Relaxed structures: ZrWN

In ZrWN, every Zr atom was replaced by Ti or V. Each began in the structure of ZrWN, and the atoms and the lattice relaxed within its symmetry.

ZrWN (P4/nmm), relaxed in WC (Quantum ESPRESSO):
{"group": "P4/nmm", "origin": 2, "cell": {"a": 3.006, "c": 9.471}, "sites": [["N", "2c", 0.25, 0.25, 0.1047], ["W", "2c", 0.25, 0.25, 0.8661], ["Zr", "2c", 0.25, 0.25, 0.3485]]}

TiWN (P4/nmm), relaxed in r2SCAN (VASP):
{"group": "P4/nmm", "origin": 2, "cell": {"a": 3.028, "c": 7.805}, "sites": [["N", "2c", 0.25, 0.25, 0.1201], ["Ti", "2c", 0.25, 0.25, 0.396], ["W", "2c", 0.25, 0.25, 0.831]]}

VWN (P4/nmm), relaxed in WC (Quantum ESPRESSO):
{"group": "P4/nmm", "origin": 2, "cell": {"a": 2.979, "c": 7.41}, "sites": [["N", "2c", 0.25, 0.25, 0.1272], ["V", "2c", 0.25, 0.25, 0.4069], ["W", "2c", 0.25, 0.25, 0.8202]]}

VWN (P4/nmm), relaxed in r2SCAN (VASP):
{"group": "P4/nmm", "origin": 2, "cell": {"a": 2.978, "c": 7.477}, "sites": [["N", "2c", 0.25, 0.25, 0.1256], ["V", "2c", 0.25, 0.25, 0.4058], ["W", "2c", 0.25, 0.25, 0.8185]]}

VWN (P4/nmm), held on the lattice of ZrWN, relaxed in PBEsol (VASP):
{"group": "P4/nmm", "origin": 2, "cell": {"a": 3.0, "c": 9.468}, "sites": [["N", "2c", 0.25, 0.25, 0.2128], ["V", "2c", 0.25, 0.25, 0.4311], ["W", "2c", 0.25, 0.25, 0.7456]]}

VWN (P4/nmm), held on the lattice of ZrWN, relaxed in r2SCAN (VASP):
{"group": "P4/nmm", "origin": 2, "cell": {"a": 3.009, "c": 9.584}, "sites": [["N", "2c", 0.25, 0.25, 0.2125], ["V", "2c", 0.25, 0.25, 0.4301], ["W", "2c", 0.25, 0.25, 0.7438]]}
